Relaxed structures: InGaPSb

In InGaPSb, one P atom in 8 was replaced by Si, S or As. All runs used one cell of 32 atoms, in which the atoms and the lattice relaxed.

InGaPSb (I212121), relaxed in r2SCAN+D3(BJ):
{"group": "I2_12_12_1", "cell": {"a": 5.962, "b": 5.985, "c": 11.934}, "sites": [["Ga", "4b", 0.25, 0.036, 0], ["In", "4a", 0.2144, 0.5, 0.25], ["P", "4c", 0, 0.25, 0.1142], ["Sb", "4c", 0, 0.25, 0.6161]]}

InGaPSb (I212121), relaxed in HISS:
{"group": "I2_12_12_1", "cell": {"a": 5.95, "b": 5.969, "c": 11.93}, "sites": [["Ga", "4b", 0.25, 0.0357, 0], ["In", "4a", 0.2154, 0.5, 0.25], ["P", "4c", 0, 0.25, 0.1149], ["Sb", "4c", 0, 0.25, 0.6164]]}

Si substituting for P in InGaPSb (I212121), 1 in 8, relaxed in r2SCAN:
32
Lattice="-6.0101 -5.9982 0 5.9668 -5.9548 0 0.0216 5.9765 12.1213" pbc="T T T"
In -1.524 -9.189 0.025
In -4.518 -5.774 0.025
Sb -0.023 -7.454 1.617
P -3.007 -4.453 1.621
P 2.974 -4.512 1.621
Sb -0.01 -1.511 1.617
Ga 4.261 -5.97 3.036
Ga -1.749 -5.949 3.01
Ga -4.294 -2.995 3.036
Ga 1.717 -3.016 3.01
Sb -0.016 -4.482 4.407
P -3 -1.505 4.415
Si 2.989 -1.483 4.363
Sb 0.005 1.494 4.462
In 1.464 -6.178 6.048
In -1.496 -2.787 6.048
In 4.453 -2.717 6.119
In 1.525 -0.249 6.119
P -0.002 -7.468 7.724
Sb -3.013 -4.47 7.685
Sb 2.981 -4.495 7.685
P -0.03 -1.496 7.724
Ga -1.293 -5.963 9.081
Ga 1.26 -3.002 9.081
Ga -1.296 -0.014 9.122
Ga 1.307 3.002 9.122
Sb 2.989 -1.483 10.438
P -0.016 -4.482 10.484
Sb -3 -1.505 10.54
P 0.005 1.494 10.477
In 1.51 0.186 12.091
In -1.499 2.803 12.091

Si substituting for P in InGaPSb (I212121), 1 in 8, relaxed in PBEsol:
32
Lattice="-5.9852 -5.9739 0 5.941 -5.9295 0 0.0221 5.9517 12.0553" pbc="T T T"
In -1.518 -9.153 0.029
In -4.501 -5.749 0.029
Sb -0.025 -7.421 1.614
P 2.962 -4.499 1.607
P -2.995 -4.429 1.607
Sb -0.008 -1.507 1.614
Ga -1.747 -5.918 2.99
Ga 4.243 -5.943 3.023
Ga -4.276 -2.984 3.023
Ga 1.714 -3.01 2.99
Si 2.976 -1.477 4.338
Sb -0.017 -4.464 4.382
P -2.987 -1.499 4.393
Sb 0.006 1.488 4.443
In 1.457 -6.156 6.014
In -1.49 -2.772 6.014
In 4.433 -2.7 6.087
In 1.519 -0.253 6.087
Sb -3.001 -4.451 7.642
Sb 2.968 -4.477 7.642
P -0.001 -7.437 7.68
P -0.032 -1.49 7.68
Ga -1.283 -5.935 9.029
Ga 1.25 -2.993 9.029
Ga -1.289 -0.013 9.075
Ga 1.3 2.989 9.075
P -0.017 -4.464 10.432
Sb 2.976 -1.477 10.369
P 0.006 1.488 10.424
Sb -2.987 -1.499 10.484
In 1.505 0.181 12.022
In -1.494 2.795 12.022

Si substituting for P in InGaPSb (I212121), 1 in 8, relaxed in r2SCAN+D3(BJ):
32
Lattice="-5.9781 -5.9664 0 5.9348 -5.923 0 0.0216 5.9447 12.0692" pbc="T T T"
In -1.515 -9.142 0.026
In -4.495 -5.742 0.026
Sb -0.023 -7.414 1.612
P 2.959 -4.49 1.614
P -2.991 -4.427 1.614
Sb -0.009 -1.503 1.612
Ga -1.741 -5.915 2.995
Ga 4.239 -5.937 3.025
Ga -4.272 -2.98 3.025
Ga 1.709 -3.002 2.995
Si 2.973 -1.475 4.341
Sb -0.016 -4.459 4.388
P -2.984 -1.497 4.394
Sb 0.005 1.486 4.445
In 1.456 -6.147 6.021
In -1.488 -2.77 6.021
In 4.429 -2.699 6.092
In 1.517 -0.252 6.092
P -0.002 -7.429 7.693
Sb 2.965 -4.471 7.651
Sb -2.998 -4.446 7.651
P -0.031 -1.488 7.693
Ga -1.285 -5.929 9.04
Ga 1.253 -2.988 9.04
Ga -1.29 -0.013 9.084
Ga 1.3 2.985 9.084
P -0.016 -4.459 10.438
Sb 2.973 -1.475 10.389
P 0.005 1.486 10.432
Sb -2.984 -1.497 10.495
In 1.503 0.184 12.038
In -1.492 2.788 12.038

S substituting for P in InGaPSb (I212121), 1 in 8, relaxed in r2SCAN:
32
Lattice="-6.0528 -6.0249 0 6.0401 -6.012 0 0.0064 6.0184 12.0149" pbc="T T T"
Sb -0.005 -7.536 1.592
P -3.035 -4.517 1.627
P 3.025 -4.51 1.627
Sb -0.005 -1.492 1.592
Ga -1.678 -5.978 2.961
Ga 4.298 -6.027 2.993
Ga -4.308 -3 2.993
Ga 1.668 -3.05 2.961
Sb -0.005 -4.514 4.43
P -3.025 -1.508 4.375
S 3.022 -1.501 4.373
Sb 0.002 1.505 4.36
In 1.513 -6.242 6.007
In -1.523 -2.786 6.007
In 4.564 -2.849 6.062
In 1.479 -0.154 6.062
P -0.002 -7.517 7.641
Sb -3.004 -4.509 7.633
Sb 2.995 -4.519 7.633
P -0.007 -1.511 7.641
Ga -1.294 -6.028 9.027
Ga 1.285 -3 9.027
Ga -1.29 0.004 9.014
Ga 1.293 3.005 9.014
P -0.005 -4.514 10.388
Sb -3.025 -1.508 10.395
Sb 3.022 -1.501 10.412
P 0.002 1.505 10.386
In -1.524 -3.223 12.002
In -4.526 0.208 12.002
In 1.512 0.218 12.014
In -1.509 2.791 12.014

S substituting for P in InGaPSb (I212121), 1 in 8, relaxed in PBEsol:
32
Lattice="-6.0324 -6.0032 0 6.02 -5.9907 0 0.0062 5.997 11.9311" pbc="T T T"
In 1.501 -5.772 0.003
In -1.51 -3.224 0.003
Sb -0.003 -7.512 1.579
P -3.025 -4.506 1.616
P 3.016 -4.489 1.616
Sb -0.006 -1.483 1.579
Ga -1.674 -5.965 2.942
Ga 1.665 -3.031 2.942
Ga 4.28 -6.006 2.972
Ga -4.289 -2.99 2.972
P -3.015 -1.502 4.347
S 3.012 -1.496 4.343
Sb 0.002 1.499 4.322
Sb -0.005 -4.498 4.401
In 1.508 -6.222 5.968
In -1.518 -2.773 5.968
In 4.545 -2.841 6.016
In 1.478 -0.152 6.016
P -0.006 -7.491 7.583
Sb -2.991 -4.492 7.587
Sb 2.982 -4.504 7.587
P -0.003 -1.505 7.583
Ga -1.278 0.005 8.948
Ga 1.281 2.994 8.948
Ga -1.287 -6.01 8.968
Ga 1.278 -2.986 8.968
P -0.005 -4.498 10.318
Sb -3.015 -1.502 10.313
Sb 3.012 -1.496 10.346
P 0.002 1.499 10.317
In -1.521 -3.214 11.914
In -4.508 0.209 11.914

S substituting for P in InGaPSb (I212121), 1 in 8, relaxed in r2SCAN+D3(BJ):
32
Lattice="-6.0225 -5.9941 0 6.0098 -5.9814 0 0.0063 5.9878 11.9527" pbc="T T T"
In 1.498 -5.768 0
In -1.508 -3.214 0
Sb -0.005 -7.497 1.584
P -3.019 -4.496 1.621
P 3.01 -4.486 1.621
Sb -0.004 -1.485 1.584
Ga -1.67 -5.949 2.949
Ga 1.661 -3.033 2.949
Ga 4.277 -5.997 2.977
Ga -4.287 -2.985 2.977
S 3.006 -1.494 4.347
Sb 0.002 1.497 4.337
Sb -0.005 -4.491 4.408
P -3.01 -1.5 4.35
In 1.506 -6.212 5.977
In -1.516 -2.77 5.977
In 4.54 -2.832 6.029
In 1.473 -0.156 6.029
P -0.003 -7.479 7.602
Sb -2.989 -4.486 7.594
Sb 2.979 -4.495 7.594
P -0.006 -1.503 7.602
Ga -1.288 -5.998 8.981
Ga 1.278 -2.984 8.981
Ga -1.282 0.004 8.966
Ga 1.286 2.989 8.966
P -0.005 -4.491 10.333
Sb -3.01 -1.5 10.339
P 0.002 1.497 10.331
Sb 3.006 -1.494 10.359
In -1.517 -3.208 11.939
In -4.502 0.208 11.939

As substituting for P in InGaPSb (I212121), 1 in 8, relaxed in r2SCAN:
32
Lattice="-6.0299 -6.0092 0 6.0257 -6.005 0 0.0021 6.0071 12.0229" pbc="T T T"
In -1.508 -9.228 0.008
In -4.525 -5.792 0.008
Sb 0.006 -7.508 1.598
P -3.015 -4.482 1.614
P 3.012 -4.529 1.614
Sb -0.01 -1.503 1.598
Ga -1.697 -5.964 2.966
Ga 4.302 -6.011 3.007
Ga -4.305 -3 3.007
Ga 1.694 -3.047 2.966
Sb -0.002 -4.505 4.406
P -3.014 -1.503 4.379
As 3.013 -1.501 4.383
Sb 0.001 1.502 4.4
In 1.509 -6.22 6.01
In -1.512 -2.791 6.01
In 4.557 -2.815 6.054
In 1.47 -0.187 6.054
Sb -3.013 -4.496 7.629
Sb 3.01 -4.515 7.629
P 0.02 -7.505 7.659
P -0.023 -1.505 7.659
Ga -1.286 -6.003 9.013
Ga 1.283 -3.008 9.013
Ga -1.303 -0.006 9.036
Ga 1.305 3.009 9.036
P -0.002 -4.505 10.394
Sb -3.014 -1.503 10.441
Sb 3.013 -1.501 10.385
P 0.001 1.502 10.39
In 1.512 0.197 12.001
In -1.511 2.807 12.001

As substituting for P in InGaPSb (I212121), 1 in 8, relaxed in PBEsol:
32
Lattice="-6.0095 -5.9889 0 6.0053 -5.9847 0 0.0021 5.9868 11.9431" pbc="T T T"
In -1.502 -9.2 0.009
In -4.511 -5.769 0.009
Sb 0.006 -7.483 1.59
P -3.005 -4.464 1.599
P 3.002 -4.516 1.599
Sb -0.009 -1.498 1.59
Ga -1.694 -5.941 2.944
Ga 1.69 -3.039 2.944
Ga 4.284 -5.991 2.987
Ga -4.288 -2.99 2.987
Sb -0.002 -4.49 4.376
P -3.004 -1.498 4.352
As 3.003 -1.496 4.355
Sb 0.001 1.497 4.368
In 1.504 -6.201 5.97
In -1.508 -2.779 5.97
In 4.544 -2.803 6.016
In 1.462 -0.188 6.016
P 0.022 -7.48 7.607
Sb -3.003 -4.481 7.581
Sb 3 -4.499 7.581
P -0.025 -1.501 7.607
Ga -1.278 -5.982 8.952
Ga 1.275 -2.998 8.952
Ga -1.298 -0.005 8.978
Ga 1.299 2.999 8.978
P -0.002 -4.49 10.328
Sb 3.003 -1.496 10.31
P 0.001 1.497 10.324
Sb -3.004 -1.498 10.372
In 1.507 0.197 11.919
In -1.506 2.797 11.919

As substituting for P in InGaPSb (I212121), 1 in 8, relaxed in r2SCAN+D3(BJ):
32
Lattice="-5.9995 -5.9789 0 5.995 -5.9744 0 0.0022 5.9766 11.9638" pbc="T T T"
In -1.5 -9.184 0.009
In -4.503 -5.76 0.009
Sb 0.006 -7.47 1.591
P -3 -4.459 1.607
P 2.997 -4.506 1.607
Sb -0.01 -1.495 1.591
Ga 4.28 -5.98 2.992
Ga -1.689 -5.934 2.951
Ga -4.283 -2.985 2.992
Ga 1.685 -3.031 2.951
Sb -0.002 -4.482 4.384
P -2.999 -1.495 4.356
As 2.998 -1.493 4.36
Sb 0.001 1.494 4.377
In 1.501 -6.19 5.98
In -1.504 -2.775 5.98
In 4.534 -2.799 6.025
In 1.462 -0.187 6.025
P 0.02 -7.467 7.623
Sb -2.998 -4.473 7.592
Sb 2.994 -4.492 7.592
P -0.023 -1.498 7.623
Ga -1.279 -5.972 8.968
Ga 1.276 -2.993 8.968
Ga -1.297 -0.006 8.992
Ga 1.298 2.994 8.992
P -0.002 -4.482 10.342
Sb 2.998 -1.493 10.332
P 0.001 1.494 10.338
Sb -2.999 -1.495 10.39
In 1.504 0.197 11.941
In -1.503 2.791 11.941

As substituting for P in InGaPSb (I212121), 1 in 8, relaxed in HISS:
32
Lattice="-5.9838 -5.9665 0 5.9797 -5.9624 0 0.002 5.9645 11.959" pbc="T T T"
In -1.496 -9.158 0.008
In -4.491 -5.755 0.008
Sb 0.007 -7.455 1.588
P -2.992 -4.45 1.598
P 2.989 -4.496 1.598
Sb -0.01 -1.492 1.588
Ga -1.682 -5.922 2.95
Ga 1.679 -3.025 2.95
Ga 4.271 -5.967 2.991
Ga -4.274 -2.979 2.991
Sb -0.002 -4.473 4.384
P -2.991 -1.492 4.363
As 2.99 -1.49 4.366
Sb 0.001 1.491 4.379
In 1.497 -6.172 5.977
In -1.5 -2.775 5.977
In 4.521 -2.799 6.022
In 1.459 -0.181 6.022
P 0.019 -7.452 7.611
Sb -2.989 -4.464 7.587
Sb 2.986 -4.483 7.587
P -0.022 -1.495 7.611
Ga -1.277 -5.96 8.965
Ga 1.274 -2.987 8.965
Ga -1.295 -0.006 8.988
Ga 1.296 2.988 8.988
P -0.002 -4.473 10.347
Sb 2.99 -1.49 10.331
P 0.001 1.491 10.342
Sb -2.991 -1.492 10.387
In 1.501 0.192 11.937
In -1.5 2.79 11.937
